Crystal record: Mg4SnS5 (Immm)

This crystal was derived from Pb4SnTe5 (Immm; itself made from PbTe by substitution) by replacing Pb by Mg, then replacing Te by S.

How was it computed?
Our DFT code relaxed the cell in r2SCAN, with our DFT code's soft PAW datasets, plane waves to 500 eV, Gaussian smearing of 0.02 eV. A copy was also relaxed with the hybrid HSE06 (our DFT code), PBEsol (our DFT code) and the machine-learned potential PET-OMAD-S.

Computing times, on virtual CPUs of a shared AMD EPYC server
Method | k-points | One run
r2SCAN (our DFT code) | 7×7×7 | 77 s on 1 CPU
PBEsol (our DFT code) | 7×7×7 | 57 s on 1 CPU
MS1 (VASP) | 7×7×7 | not given
HSE06 (our DFT code) | 4×4×4 | 50 s on 2 CPUs
PET-OMAD-S | n/a | under 1 s on 1 CPU
One run is the wall time to compute the 10-atom cell from scratch, at fixed geometry with those k-points, plus any analysis of its bands, orbitals and charges, which differs between methods. Semilocal runs correct the energies, forces and stresses of HSE06 (our DFT code) for a coarse k-mesh, and a single run's time leaves them out.

The formation energy's elemental references include the S8 molecule. The HSE06 k-mesh is coarse, which can put its gap about 0.05 eV off.

What does the calculation predict?
Property | r2SCAN | HSE06 | PBEsol | PET-OMAD-S
Band gap (eV) | 1.12 | 1.34 | 0.68 | n/a
Formation energy (eV/atom) | −1.374 | −1.280 | −1.236 | −1.244
Volume per atom (Å³) | 19.20 | 19.13 | 18.88 | 18.75
Bulk modulus (GPa) | n/a | n/a | 73 | 70
Harmonic-mean electron mass (m_e) | 0.381 | 0.361 | 0.367 | n/a
Harmonic-mean hole mass (m_e) | 0.23 | 0.24 | 0.22 | n/a

In r2SCAN the gap is indirect; the valence edge is mainly S p and Sn s; the conduction edge is mainly Mg s.

What is known of its stability?
At 0 K, r2SCAN finds no imaginary vibration at the zone centre.

Where are the atoms?
The crystal is orthorhombic, Immm (No. 71), with a = 3.738 Å, b = 5.420 Å, c = 18.960 Å. Its sites are Sn 2b (1/2, 0, 0); S 4i (0, 0, 0.1124), 4i (0, 0, 0.3011), 2c (0, 0, 1/2); Mg 4j (0, 1/2, 0.1036), 4j (1/2, 0, 0.2051). Mg has 6 S at 2.57 to 2.71 Å; Sn has 6 S at 2.71 to 2.83 Å.